Orthorhombic WTiRu2C4 from first principles

This crystal was built from WTiMo2C4 (Pmm2; itself made from WMoC2 by substitution) by replacing Mo by Ru.

Method
The geometry is from r2SCAN (our DFT code, 500 eV cutoff) under symmetry constraints. Values from PBEsol (our DFT code) follow a separate relaxation.

Computing times, on virtual CPUs of a shared AMD EPYC server
Method | k-points | One run
r2SCAN (our DFT code) | 12×12×4 | 81 s on 1 CPU
r2SCAN (GPAW) | 12×12×4 | not given
PBEsol (our DFT code) | 12×12×4 | 61 s on 1 CPU
SCAN+rVV10 (VASP) | 12×12×4 | not given
MS2 (VASP) | 12×12×4 | not given
HSE06 (our DFT code) | 10×10×3 | 1.7 min on 2 CPUs
One run is the wall time to compute the 8-atom cell from scratch, at fixed geometry with those k-points, plus any analysis of its bands, orbitals and charges, which differs between methods.

The formation energy's elemental references include diamond-cubic C. The resistivity is only the part that phonons cause in a perfect, ordered crystal, by the Boltzmann equation with harmonic phonons and no thermal expansion. In tests, half of 74 compounds measured 1.1 to 2 times r2SCAN's value, or 1.2 to 2.1 times PBEsol's, in part from their defects. A quarter measured more, carbides often several times as much, and a few about a third less than was computed. Spin-orbit coupling is left out, and can matter with W: in tests with Ta, W, Re, Ir and Pt, leaving it out put the resistivity 4 to 36% low. The mean over directions is the inverse of the mean conductivity, and is near a polycrystal's value.

Structure
The crystal is orthorhombic (Pmm2). Its primitive cell in POSCAR format:
WTiRu2C4
1.0
2.773 0 0
0 2.8733 0
0 0 10.0362
C Ti Ru W
4 1 2 1
Direct
0 0 0.4976
0 0.5 0.2443
0 0 0.0007
0 0.5 0.7564
0.5 0 0.3302
0.5 0.5 0.0832
0.5 0.5 0.5849
0.5 0 0.8361

Properties
Property | Method and value
Formation energy (eV/atom) | r2SCAN gives 0.015, PBEsol gives 0.018
Volume per atom (Å³) | r2SCAN gives 10.00, PBEsol gives 9.82
Resistivity from phonons at 300 K (mean over directions), in μΩ cm | PBEsol gives 22.1
Bulk modulus (GPa) | PBEsol gives 347

It has no band gap in r2SCAN. It has none in HSE06 either.

Stability
At 0 K, PBEsol finds no imaginary vibration in a supercell of 320 atoms, though the machine-learned potential SevenNet-0 finds it unstable, with imaginary vibration at the zone centre (down to 65i cm⁻¹).